Monoclinic K2TeBr4I2 from first principles

The starting structure is a calculated one from the Alexandria database (agm004565224).

Structure relaxed by r2SCAN in our DFT code. Also run on that structure: the hybrid HSE06 (our DFT code). Relaxed separately: PBEsol (our DFT code).

Computing times, on virtual CPUs of a shared AMD EPYC server
Method | k-points | One run
r2SCAN (our DFT code) | 4×4×4 | 81 s on 1 CPU
PBEsol (our DFT code) | 4×4×4 | 47 s on 1 CPU
SCAN (VASP) | 4×4×4 | not given
v2-sregTM (VASP) | 4×4×4 | not given
HSE06 (our DFT code) | 2×2×2 | 57 s on 1 CPU
HSEsol (VASP) | 2×2×2 | not given
One run is the wall time to compute the 9-atom cell from scratch, at fixed geometry with those k-points, plus any analysis of its bands, orbitals and charges, which differs between methods.

Spin-orbit coupling is left out of the properties listed below, though the crystal holds I and Te. The formation energy's elemental references include the Br2 molecule and the I2 molecule.

Monoclinic, C2/m (No. 12), with a = 13.566 Å, b = 7.708 Å, c = 7.945 Å, β = 124.5°
K 4i (0.7513, 0, 0.213)
Br 8j (0.4532, 0.252, 0.191)
Te 2a (0, 0, 0)
I 4i (0.2555, 0, 0.341)

K has 4 Br at 3.42 and 1 I at 3.59 Å; Te has 4 Br at 2.73 and 2 I at 2.95 Å.

Band gap (eV): r2SCAN gives 2.02, HSE06 gives 2.41, PBEsol gives 1.71
Formation energy (eV/atom): r2SCAN gives −1.185, PBEsol gives −1.097
Volume per atom (Å³): r2SCAN gives 38.05, PBEsol gives 36.14
Mean static permittivity: r2SCAN gives 8.4, PBEsol gives 9.3
Bulk modulus (GPa): PBEsol gives 11
Harmonic-mean electron mass (m_e): r2SCAN gives 0.613, PBEsol gives 0.516

In r2SCAN the gap is indirect; the valence edge is mainly I p and Br p; the conduction edge is mainly Te p and I p. The machine-learned potential PET-OMAD-S+D3(BJ) disagrees on the volume per atom, giving 33.14 Å³.

At 0 K, r2SCAN finds no imaginary vibration at the zone centre, though the machine-learned potential PET-OMAD-S+D3(BJ) finds a vibration that is very soft or unstable.